Relaxed structures: Sc3ZnGa2

One point defect at a time was put into Sc3ZnGa2: Ga-on-Zn antisite; Ga vacancy. The perfect cell has 24 atoms. Its lattice was held, and the atoms relaxed.

A neutral Ga-on-Zn antisite in Sc3ZnGa2 (P4/mmm), 24-atom cell, relaxed in r2SCAN:
{"group": "I4/mmm", "cell": {"a": 6.632, "c": 20.237}, "sites": [["Ga", "2b", 0, 0, 0.5], ["Ga", "4e", 0, 0, 0.1644], ["Ga", "4e", 0, 0, 0.3343], ["Ga", "8g", 0, 0.5, 0.1643], ["Sc", "8f", 0.25, 0.25, 0.25], ["Sc", "16m", 0.2496, 0.2496, 0.082], ["Zn", "2a", 0, 0, 0], ["Zn", "4c", 0, 0.5, 0]]}

A neutral Ga-on-Zn antisite in Sc3ZnGa2 (P4/mmm), 24-atom cell, relaxed in PBEsol:
{"group": "I4/mmm", "cell": {"a": 6.571, "c": 20.067}, "sites": [["Ga", "2b", 0, 0, 0.5], ["Ga", "4e", 0, 0, 0.1646], ["Ga", "4e", 0, 0, 0.3344], ["Ga", "8g", 0, 0.5, 0.1644], ["Sc", "8f", 0.25, 0.25, 0.25], ["Sc", "16m", 0.2495, 0.2495, 0.082], ["Zn", "2a", 0, 0, 0], ["Zn", "4c", 0, 0.5, 0]]}

A neutral Ga vacancy in Sc3ZnGa2 (P4/mmm), 24-atom cell, relaxed in r2SCAN:
{"group": "I4mm", "cell": {"a": 6.632, "c": 20.237}, "sites": [["Ga", "2a", 0, 0, 0.1686], ["Ga", "2a", 0, 0, 0.6665], ["Ga", "2a", 0, 0, 0.837], ["Ga", "4b", 0, 0.5, 0.1657], ["Ga", "4b", 0, 0.5, 0.3355], ["Sc", "8c", 0.2432, 0.2432, 0.4159], ["Sc", "8c", 0.2465, 0.2465, 0.2521], ["Sc", "8c", 0.2484, 0.2484, 0.082], ["Zn", "2a", 0, 0, 0.4987], ["Zn", "2a", 0, 0, 0.9948], ["Zn", "4b", 0, 0.5, 0.4983]]}

A neutral Ga vacancy in Sc3ZnGa2 (P4/mmm), 24-atom cell, relaxed in PBEsol:
{"group": "I4mm", "cell": {"a": 6.571, "c": 20.067}, "sites": [["Ga", "2a", 0, 0, 0.1679], ["Ga", "2a", 0, 0, 0.6672], ["Ga", "2a", 0, 0, 0.8362], ["Ga", "4b", 0, 0.5, 0.166], ["Ga", "4b", 0, 0.5, 0.3353], ["Sc", "8c", 0.2429, 0.2429, 0.4155], ["Sc", "8c", 0.2451, 0.2451, 0.2524], ["Sc", "8c", 0.2484, 0.2484, 0.082], ["Zn", "2a", 0, 0, 0.4999], ["Zn", "2a", 0, 0, 0.9947], ["Zn", "4b", 0, 0.5, 0.4981]]}
